Relaxed structures: HfTiSe4

In HfTiSe4, every Hf atom was replaced by Mo or Sn. Each began in the structure of HfTiSe4, and the atoms and the lattice relaxed within its symmetry.

HfTiSe4 (C2/m), relaxed in r2SCAN+rVV10 (VASP):
{"group": "C2/m", "cell": {"a": 13.808, "b": 3.659, "c": 6.333, "beta": 117.21}, "sites": [["Hf", "2a", 0, 0, 0], ["Se", "4i", 0.1238, 0, 0.7813], ["Se", "4i", 0.1265, 0.5, 0.3017], ["Ti", "2d", 0, 0.5, 0.5]]}

MoTiSe4 (C2/m), unstable to distortion according to a learned potential, relaxed in r2SCAN+rVV10 (VASP):
{"group": "C2/m", "cell": {"a": 13.817, "b": 3.428, "c": 5.929, "beta": 115.4}, "sites": [["Mo", "2a", 0, 0, 0], ["Se", "4i", 0.1281, 0, 0.464], ["Se", "4i", 0.1287, 0.5, 0.9608], ["Ti", "2d", 0, 0.5, 0.5]]}

MoTiSe4 (C2/m), unstable to distortion according to a learned potential, relaxed in rev-vdW-DF2 (VASP):
{"group": "C2/m", "cell": {"a": 13.688, "b": 3.408, "c": 5.888, "beta": 115.42}, "sites": [["Mo", "2a", 0, 0, 0], ["Se", "4i", 0.1314, 0, 0.4674], ["Se", "4i", 0.132, 0.5, 0.9634], ["Ti", "2d", 0, 0.5, 0.5]]}

SnTiSe4 (C2/m), relaxed in r2SCAN+rVV10 (VASP):
{"group": "C2/m", "cell": {"a": 13.712, "b": 3.687, "c": 6.555, "beta": 117.67}, "sites": [["Se", "4i", 0.1244, 0, 0.4688], ["Se", "4i", 0.1271, 0.5, 0.9428], ["Sn", "2a", 0, 0, 0], ["Ti", "2d", 0, 0.5, 0.5]]}

MoTiSe4 (C2/m), held on the lattice of HfTiSe4, spin-polarized, relaxed in r2SCAN+rVV10 (VASP):
{"group": "C2/m", "cell": {"a": 13.812, "b": 3.659, "c": 6.332, "beta": 117.2}, "sites": [["Mo", "2a", 0, 0, 0], ["Se", "4i", 0.1223, 0, 0.7852], ["Se", "4i", 0.1224, 0.5, 0.2894], ["Ti", "2d", 0, 0.5, 0.5]]}

MoTiSe4 (C2/m), held on the lattice of HfTiSe4, spin-polarized, relaxed in rev-vdW-DF2 (VASP):
{"group": "C2/m", "cell": {"a": 13.697, "b": 3.632, "c": 6.289, "beta": 117.2}, "sites": [["Mo", "2a", 0, 0, 0], ["Se", "4i", 0.1257, 0, 0.7907], ["Se", "4i", 0.1269, 0.5, 0.2924], ["Ti", "2d", 0, 0.5, 0.5]]}
